Tetragonal MgLu2TiO6 from first principles

This crystal was derived from MgLa2SiO6 (P4/mmm; itself made from LaAlO3 by substitution) by replacing Si by Ti, then replacing La by Lu.

Method
PBEsol: plane-wave DFT (VASP), gave the structure
SevenNet-l3i5: machine-learned potential, relaxed for itself

Computing times, on virtual CPUs of a shared server
Method | k-points | One run
PBEsol (VASP) | 6×6×3 | 99 s on 1 CPU
SevenNet-l3i5 | n/a | under 1 s on 1 CPU
One run is the wall time to compute the 10-atom cell from scratch, at fixed geometry with those k-points, plus any analysis of its bands, orbitals and charges, which differs between methods.

A machine-learned potential finds that this structure, once disturbed, distorts and gains at least 355 meV per atom.

Structure
The crystal is tetragonal (P4/mmm). Its primitive cell in extended XYZ format, in Å:
10
Lattice="3.7749 0 0 0 3.7749 0 0 0 7.71" pbc="T T T"
O 1.887 0 0
O 0 1.887 0
O 0 0 1.907
O 1.887 0 3.855
O 0 1.887 3.855
O 0 0 5.804
Mg 0 0 3.855
Ti 0 0 0
Lu 1.887 1.887 2.211
Lu 1.887 1.887 5.499

Lu has 8 O at 2.50 to 2.69 Å; Mg has 6 O at 1.89 to 1.95 Å; Ti has 6 O at 1.89 to 1.91 Å.

Properties
Method | Band gap (eV) | Formation energy (eV/atom) | Volume per atom (Å³) | Highest TO phonon at Γ (cm⁻¹)
PBEsol | 2.05 | −2.963 | 10.99 | 850
SevenNet-l3i5 | n/a | −2.875 | 11.31 | 849

In PBEsol the gap is indirect; the valence edge is mainly O p; the conduction edge is mainly Ti d.

Stability
At 0 K, PBEsol finds it unstable, with imaginary vibration at the zone centre (down to 183i cm⁻¹).